Computed properties of Sr4PBiSe (I4mm)

This crystal was modelled from Sr4PBiO (I4mm) by replacing O by Se.

The geometry is from HSE06 (VASP, 520 eV cutoff) under symmetry constraints. Values from r2SCAN (VASP) and the machine-learned potential MACE-MPA-0+D3(BJ) follow a separate relaxation.

Computing times, on virtual CPUs of a shared Intel Xeon server
Method | k-points | One run
HSE06 (VASP) | 3×3×3 | 6.2 min on 6 CPUs
r2SCAN (VASP) | 5×5×5 | 3.9 min on 2 CPUs
revTPSS (VASP) | 5×5×5 | 2.3 min on 6 CPUs
SCAN+rVV10 (VASP) | 5×5×5 | 2.7 min on 4 CPUs
PBE0 (VASP) | 3×3×3 | 6 min on 16 CPUs
MACE-MPA-0+D3(BJ) | n/a | under 1 s on 1 CPU
One run is the wall time to compute the 7-atom cell from scratch, at fixed geometry with those k-points, plus any analysis of its bands, orbitals and charges, which differs between methods. Semilocal runs correct the energies, forces and stresses of HSE06 (VASP) and PBE0 (VASP) for a coarse k-mesh, and a single run's time leaves them out.

A machine-learned potential finds that this structure, once disturbed, distorts and gains at least 169 meV per atom. Spin-orbit coupling is left out of the properties listed below, though the crystal holds Bi. The formation energy's elemental references include orthorhombic P. The HSE06 k-mesh is coarse, which can put its gap about 0.05 eV off.

Band gap (eV): HSE06 gives 0.76, r2SCAN gives 0.67
Formation energy (eV/atom): HSE06 gives −1.150, r2SCAN gives −1.240, MACE-MPA-0+D3(BJ) gives −1.054
Volume per atom (Å³): HSE06 gives 37.38, r2SCAN gives 37.51, MACE-MPA-0+D3(BJ) gives 36.02
Harmonic-mean electron mass (m_e): r2SCAN gives 0.118
Harmonic-mean hole mass (m_e): r2SCAN gives 0.48

In HSE06 the gap is nearly direct. PBE0 typically makes a semiconductor's gap 0.5 eV too wide. The hybrid PBE0 in the program VASP disagrees on the band gap, giving 1.32 eV. All-electron WC in the program FLEUR disagrees on the band gap, giving 0.20 eV.

At 0 K, PBEsol in the program VASP finds it unstable, with imaginary vibration at the zone centre (down to 70i cm⁻¹).

The crystal is tetragonal (I4mm). Its primitive cell in POSCAR format:
Sr4PBiSe
1.0
0 -5.5752 0
-5.5752 0 0
2.7876 -2.7876 -8.4189
Se P Sr Bi
1 1 4 1
Direct
0.1702 0.8298 0.6597
0.5372 0.4628 0.9256
0.9844 0.0156 0.0312
0.3568 0.6432 0.2865
0.6541 0.8459 0.6918
0.1541 0.3459 0.6918
0.7954 0.2046 0.4093